Crystal record: La4S3OTe2 (C222)

This crystal was derived from La2O2Te (I4/mmm) by replacing 75% of the O by S in an ordered pattern.

Method
VASP relaxed the cell in PBEsol, with PBE PAW potentials (O, S, Te, La), a 520 eV cutoff, Gaussian smearing of 0.02 eV, at least 30 steps in each loop of a response to a field.

Computing times, on virtual CPUs of a shared server
Method | k-points | One run
PBEsol (VASP) | 5×4×5 | 4.1 min on 2 CPUs
One run is the wall time to compute the 10-atom cell from scratch, at fixed geometry with those k-points, plus any analysis of its bands, orbitals and charges, which differs between methods.

A machine-learned potential finds that this structure, once disturbed, distorts and gains at least 80 meV per atom. Spin-orbit coupling is left out of the properties listed below, though the crystal holds Te. The formation energy's elemental references include the S8 molecule.

Structure
The crystal is orthorhombic (C222). Its primitive cell in extended XYZ format, in Å:
10
Lattice="4.4506 4.4506 0 -4.4917 4.4917 0 -2.2253 -2.2253 6.8708" pbc="T T T"
S -0.01 2.236 3.435
S -4.481 2.256 3.435
S -2.236 0.01 3.435
O -2.256 4.481 3.435
Te -4.42 4.42 0
Te -0.092 4.543 0
La -2.261 6.485 2
La -2.251 2.478 2
La -0.253 4.477 4.871
La -4.26 4.486 4.871

La has 1 O at 2.46, 3 S at 2.66 to 2.85 and 2 Te at 3.53 to 3.60 Å.

Stability
At 0 K, PBEsol finds a vibration that is very soft or unstable.

Properties
Method | Band gap (eV) | Formation energy (eV/atom) | Volume per atom (Å³)
PBEsol | 1.21 | −2.057 | 27.47

In PBEsol the gap is nearly direct in this ordered cell; the valence edge is mainly S p and Te p.